NaLi2Y3S6 (C2/m)

This crystal was modelled from NaYS2 (R-3m) by replacing 66.7% of the Na by Li in an ordered pattern.

We optimised the atoms and lattice with plane-wave PBEsol in VASP, keeping the symmetry. For comparison we relaxed it with the machine-learned potential PET-OMAD-S.

Computing times, on virtual CPUs of a shared Intel Xeon server
Method | k-points | One run
PBEsol (VASP) | 5×5×4 | 3.3 min on 2 CPUs
PET-OMAD-S | n/a | under 1 s on 1 CPU
One run is the wall time to compute the 12-atom cell from scratch, at fixed geometry with those k-points, plus any analysis of its bands, orbitals and charges, which differs between methods.

The formation energy's elemental references include the S8 molecule. The thermal expansion is from quasi-harmonic theory to first order, for the perfect crystal. Against 85 measured crystals, PBEsol's mean coefficient was typically 8% off in insulators and 12% in metals, mostly too low, and one time in ten a quarter off or more. The phonons were computed in supercells, with k-meshes of their own. The learned potential's expansion is only a rough guide: typically 10% off PBEsol's, and at times a third or more.

The crystal is monoclinic (C2/m). Its primitive cell in POSCAR format:
NaLi2Y3S6
1.0
-5.8393 -3.3712 0.0002
-5.8394 3.3714 0.0005
1.9468 -1.124 -6.2472
Li Na S Y
2 1 6 3
Direct
0.0023 0.9988 0
0.331 0.3345 0
0.6667 0.6667 0
0.0056 0.7522 0.2565
0.3277 0.0911 0.2565
0.6667 0.4133 0.2565
0.3277 0.5812 0.7435
0.6667 0.92 0.7435
0.0056 0.2422 0.7435
0.9987 0.5007 0.5
0.3346 0.8327 0.5
0.6667 0.1667 0.5

Property | Method and value
Band gap (eV) | PBEsol gives 1.94
Formation energy (eV/atom) | PBEsol gives −1.894, PET-OMAD-S gives −1.907
Volume per atom (Å³) | PBEsol gives 20.50, PET-OMAD-S gives 20.50
Mean linear thermal expansion coefficient at 300 K (10⁻⁶/K) | PBEsol gives 21.8, PET-OMAD-S gives 29.2

In PBEsol the gap is indirect; the valence edge is mainly S p; the conduction edge is mainly Y d.

At 0 K, PBEsol finds no imaginary vibration at the zone centre. Its PBEsol energy of mixing from NaYS2 and LiYS2 in the R-3m structure is +10 meV/atom.